Relaxed structures: Hg4Zn4S7Se

The amount of Bi in Hg4Zn4S7Se was varied, by putting it in place of one S atom (site 4 of 7) in cells of 48 and 16 atoms. In each cell the atoms and the lattice relaxed.

Bi substituting for S (site 4 of 7) in Hg4Zn4S7Se (P3m1), 4.76% Bi, spin-polarized, relaxed in PBE:
{"group": "P31m", "cell": {"a": 7.019, "c": 27.283}, "sites": [["Bi", "1a", 0, 0, 0.4484], ["Hg", "1a", 0, 0, 0.1293], ["Hg", "1a", 0, 0, 0.6191], ["Hg", "2b", "1/3", "2/3", 0.1264], ["Hg", "2b", "1/3", "2/3", 0.6354], ["Hg", "3c", 0, 0.6513, 0.4988], ["Hg", "3c", 0, 0.6803, 0.7622], ["S", "1a", 0, 0, 0.2235], ["S", "1a", 0, 0, 0.7179], ["S", "2b", "1/3", "2/3", 0.2208], ["S", "2b", "1/3", "2/3", 0.4511], ["S", "2b", "1/3", "2/3", 0.7269], ["S", "3c", 0, 0.6524, 0.5919], ["S", "3c", 0, 0.6598, 0.3339], ["S", "3c", 0, 0.668, 0.8563], ["S", "3c", 0, 0.6688, 0.0897], ["Se", "1a", 0, 0, 0.9731], ["Se", "2b", "1/3", "2/3", 0.9727], ["Zn", "1a", 0, 0, 0.3493], ["Zn", "1a", 0, 0, 0.8823], ["Zn", "2b", "1/3", "2/3", 0.3636], ["Zn", "2b", "1/3", "2/3", 0.8814], ["Zn", "3c", 0, 0.6607, 0.247], ["Zn", "3c", 0, 0.6668, 0.0036]]}

Bi substituting for S (site 4 of 7) in Hg4Zn4S7Se (P3m1), 14.3% Bi, relaxed in PBE:
16
Lattice="0 3.495 2.0179 0 -3.495 2.0179 28.234 0 0" pbc="T T T"
Hg 3.458 0 0
S 6.03 0 0
Zn 9.796 0 0
Bi 12.651 0 0
Hg 18.091 0 0
S 20.626 0 0
Zn 24.966 0 0
Se 27.449 0 0
Zn 0.065 1.165 2.018
S 2.411 1.165 2.018
Zn 6.724 1.165 2.018
S 9.106 1.165 2.018
Hg 14.486 1.165 2.018
S 16.992 1.165 2.018
Hg 21.699 1.165 2.018
S 24.263 1.165 2.018
